Crystal record: As2AlNP2 (P3m1)

As2AlNP2 was derived from In2AlNP2 (P3m1; itself made from InP by substitution) by replacing In by As.

We optimised the atoms and lattice with plane-wave PBEsol in VASP, keeping the symmetry. For comparison we relaxed it with the machine-learned potential MACE-MPA-0.

Computing times, on virtual CPUs of a shared server
Method | k-points | One run
PBEsol (VASP) | 11×11×4 | 77 s on 1 CPU
r2SCAN+rVV10 (VASP) | 11×11×4 | 3.1 min on 2 CPUs
MACE-MPA-0 | n/a | under 1 s on 1 CPU
One run is the wall time to compute the 6-atom cell from scratch, at fixed geometry with those k-points, plus any analysis of its bands, orbitals and charges, which differs between methods.

A machine-learned potential finds that this structure, once disturbed, distorts and gains at least 153 meV per atom. The density of states is a broadened average over interpolated bands, and can be 20% or more from the value at the Fermi level itself. PBEsol: This metal's shear constants change too much with the k-mesh or smearing to give. The formation energy's elemental references include orthorhombic P.

The crystal is trigonal (P3m1). Its primitive cell in extended XYZ format, in Å:
6
Lattice="3.5973 0 0 -1.7987 3.1154 0 0 0 10.4452" pbc="T T T"
N 0 0 7.169
Al 0 2.077 3.63
P 1.799 1.038 4.537
P 0 2.077 1.21
As 0 0 10.428
As 1.799 1.038 6.973

Formation energy (eV/atom): PBEsol gives 0.311, MACE-MPA-0 gives 0.171
Volume per atom (Å³): PBEsol gives 19.51, MACE-MPA-0 gives 21.29
Density of states at E_F (states/eV per atom): PBEsol gives 0.37
Highest phonon at Γ (cm⁻¹): PBEsol gives 496, MACE-MPA-0 gives 427

It has no band gap in PBEsol.

At 0 K, PBEsol finds it unstable against strain. In PBEsol it is unstable against its elements.